Relaxed structures: MoWS3Se

One point defect at a time was put into MoWS3Se: Mo vacancy (next to 6 S); Se-on-Mo antisite (next to 6 S); W-on-Mo antisite (next to 6 S). The perfect cell has 36 atoms. Its lattice was held, and the atoms relaxed.

MoWS3Se (P3m1), relaxed in r2SCAN+D3(BJ) (VASP):
{"group": "P3m1", "cell": {"a": 3.2, "c": 25.074}, "sites": [["Mo", "1a", 0, 0, 0.8731], ["Mo", "1b", "1/3", "2/3", 0.1174], ["S", "1a", 0, 0, 0.0564], ["S", "1a", 0, 0, 0.5657], ["S", "1a", 0, 0, 0.6894], ["S", "1b", "1/3", "2/3", 0.4433], ["S", "1b", "1/3", "2/3", 0.8116], ["S", "1b", "1/3", "2/3", 0.9347], ["Se", "1a", 0, 0, 0.1854], ["Se", "1b", "1/3", "2/3", 0.3137], ["W", "1a", 0, 0, 0.3819], ["W", "1b", "1/3", "2/3", 0.6275]]}

A neutral Mo vacancy (next to 6 S) in MoWS3Se (P3m1), 36-atom cell, spin-polarized, relaxed in r2SCAN+D3(BJ) (VASP):
{"group": "P31m", "cell": {"a": 5.543, "c": 25.074}, "sites": [["Mo", "2b", "1/3", "2/3", 0.8753], ["Mo", "3c", 0, 0.3335, 0.1157], ["S", "1a", 0, 0, 0.0548], ["S", "1a", 0, 0, 0.5664], ["S", "1a", 0, 0, 0.6901], ["S", "2b", "1/3", "2/3", 0.0547], ["S", "2b", "1/3", "2/3", 0.5663], ["S", "2b", "1/3", "2/3", 0.69], ["S", "3c", 0, 0.3333, 0.4433], ["S", "3c", 0, 0.3467, 0.9353], ["S", "3c", 0, 0.3599, 0.8125], ["Se", "1a", 0, 0, 0.1837], ["Se", "2b", "1/3", "2/3", 0.1838], ["Se", "3c", 0, 0.3333, 0.3136], ["W", "1a", 0, 0, 0.3819], ["W", "2b", "1/3", "2/3", 0.3819], ["W", "3c", 0, 0.3334, 0.6282]]}

A neutral Mo vacancy (next to 6 S) in MoWS3Se (P3m1), 36-atom cell, spin-polarized, relaxed in PBE+D3(BJ) (VASP):
{"group": "P31m", "cell": {"a": 5.511, "c": 24.547}, "sites": [["Mo", "2b", "1/3", "2/3", 0.8752], ["Mo", "3c", 0, 0.3336, 0.1159], ["S", "1a", 0, 0, 0.0533], ["S", "1a", 0, 0, 0.5645], ["S", "1a", 0, 0, 0.692], ["S", "2b", "1/3", "2/3", 0.053], ["S", "2b", "1/3", "2/3", 0.5644], ["S", "2b", "1/3", "2/3", 0.6919], ["S", "3c", 0, 0.3333, 0.4451], ["S", "3c", 0, 0.3435, 0.937], ["S", "3c", 0, 0.3542, 0.811], ["Se", "1a", 0, 0, 0.1861], ["Se", "2b", "1/3", "2/3", 0.1861], ["Se", "3c", 0, 0.3333, 0.3111], ["W", "1a", 0, 0, 0.3818], ["W", "2b", "1/3", "2/3", 0.3818], ["W", "3c", 0, 0.3335, 0.6281]]}

A neutral Se-on-Mo antisite (next to 6 S) in MoWS3Se (P3m1), 36-atom cell, spin-polarized, relaxed in r2SCAN+D3(BJ) (VASP):
36
Lattice="0 5.5434 0 -4.8007 2.7717 0 0 0 25.0739" pbc="T T T"
S -0.083 3.555 1.599
S -3.122 3.834 1.599
S -1.709 6.528 1.612
Mo -1.661 2.74 3.185
Mo -3.206 5.608 3.185
Se -4.333 8.042 3.186
S -0.083 3.555 4.771
S -3.122 3.834 4.771
S -1.709 6.528 4.758
S -1.623 2.781 7.792
S -3.223 5.554 7.792
S -0.023 5.554 7.789
W -3.223 3.706 9.341
W -0.023 3.706 9.341
W -1.623 6.478 9.341
S -1.623 2.782 10.892
S -3.223 5.554 10.892
S -0.023 5.554 10.892
S -3.22 3.704 13.969
S -0.02 3.704 13.969
S -1.62 6.476 13.969
W -1.62 2.78 15.508
W -3.22 5.552 15.508
W -0.02 5.552 15.508
Se -3.22 3.704 17.219
Se -0.02 3.704 17.219
Se -1.62 6.476 17.219
Se -1.619 2.78 20.446
Se -3.219 5.551 20.446
Se -0.018 5.551 20.446
Mo -3.219 3.703 22.15
Mo -0.018 3.703 22.15
Mo -1.619 6.475 22.15
S -1.619 2.778 23.68
S -3.218 5.552 23.68
S -0.019 5.552 23.682

A neutral Se-on-Mo antisite (next to 6 S) in MoWS3Se (P3m1), 36-atom cell, spin-polarized, relaxed in PBE+D3(BJ) (VASP):
36
Lattice="0 5.511 0 -4.7727 2.7555 0 0 0 24.547" pbc="T T T"
S -0.078 3.534 1.514
S -3.102 3.808 1.514
S -1.693 6.486 1.536
Mo -1.65 2.729 3.114
Mo -3.191 5.571 3.114
Se -4.347 8.018 3.118
S -0.078 3.533 4.717
S -3.101 3.808 4.717
S -1.693 6.486 4.694
S -1.614 2.764 7.579
S -3.203 5.523 7.579
S -0.023 5.522 7.576
W -3.204 3.684 9.143
W -0.022 3.684 9.143
W -1.613 6.44 9.143
S -1.613 2.766 10.708
S -3.204 5.521 10.708
S -0.022 5.521 10.708
S -3.201 3.683 13.631
S -0.02 3.683 13.631
S -1.611 6.438 13.631
W -1.611 2.764 15.184
W -3.201 5.52 15.184
W -0.02 5.52 15.184
Se -3.201 3.683 16.919
Se -0.02 3.683 16.919
Se -1.61 6.438 16.919
Se -1.608 2.763 19.964
Se -3.199 5.518 19.964
Se -0.016 5.518 19.964
Mo -3.198 3.681 21.687
Mo -0.017 3.681 21.687
Mo -1.608 6.436 21.687
S -1.608 2.76 23.227
S -3.197 5.52 23.227
S -0.017 5.518 23.23

A neutral W-on-Mo antisite (next to 6 S) in MoWS3Se (P3m1), 36-atom cell, relaxed in r2SCAN+D3(BJ) (VASP):
{"group": "P31m", "cell": {"a": 5.543, "c": 25.074}, "sites": [["Mo", "2b", "1/3", "2/3", 0.8732], ["Mo", "3c", 0, 0.3333, 0.1175], ["S", "1a", 0, 0, 0.0565], ["S", "1a", 0, 0, 0.5656], ["S", "1a", 0, 0, 0.6893], ["S", "2b", "1/3", "2/3", 0.0564], ["S", "2b", "1/3", "2/3", 0.5656], ["S", "2b", "1/3", "2/3", 0.6893], ["S", "3c", 0, 0.3324, 0.8115], ["S", "3c", 0, 0.3324, 0.9348], ["S", "3c", 0, "1/3", 0.4432], ["Se", "1a", 0, 0, 0.1855], ["Se", "2b", "1/3", "2/3", 0.1855], ["Se", "3c", 0, "1/3", 0.3136], ["W", "1a", 0, 0, 0.3819], ["W", "1a", 0, 0, 0.8732], ["W", "2b", "1/3", "2/3", 0.3819], ["W", "3c", 0, 0.3333, 0.6275]]}

A neutral W-on-Mo antisite (next to 6 S) in MoWS3Se (P3m1), 36-atom cell, relaxed in PBE+D3(BJ) (VASP):
{"group": "P31m", "cell": {"a": 5.511, "c": 24.547}, "sites": [["Mo", "2b", "1/3", "2/3", 0.8732], ["Mo", "3c", 0, 0.3333, 0.1176], ["S", "1a", 0, 0, 0.0548], ["S", "1a", 0, 0, 0.5636], ["S", "1a", 0, 0, 0.6911], ["S", "2b", "1/3", "2/3", 0.0548], ["S", "2b", "1/3", "2/3", 0.5636], ["S", "2b", "1/3", "2/3", 0.6911], ["S", "3c", 0, 0.3329, 0.8098], ["S", "3c", 0, 0.3329, 0.9366], ["S", "3c", 0, "1/3", 0.4451], ["Se", "1a", 0, 0, 0.1877], ["Se", "2b", "1/3", "2/3", 0.1877], ["Se", "3c", 0, "1/3", 0.3112], ["W", "1a", 0, 0, 0.3818], ["W", "1a", 0, 0, 0.8732], ["W", "2b", "1/3", "2/3", 0.3818], ["W", "3c", 0, 0.3333, 0.6274]]}
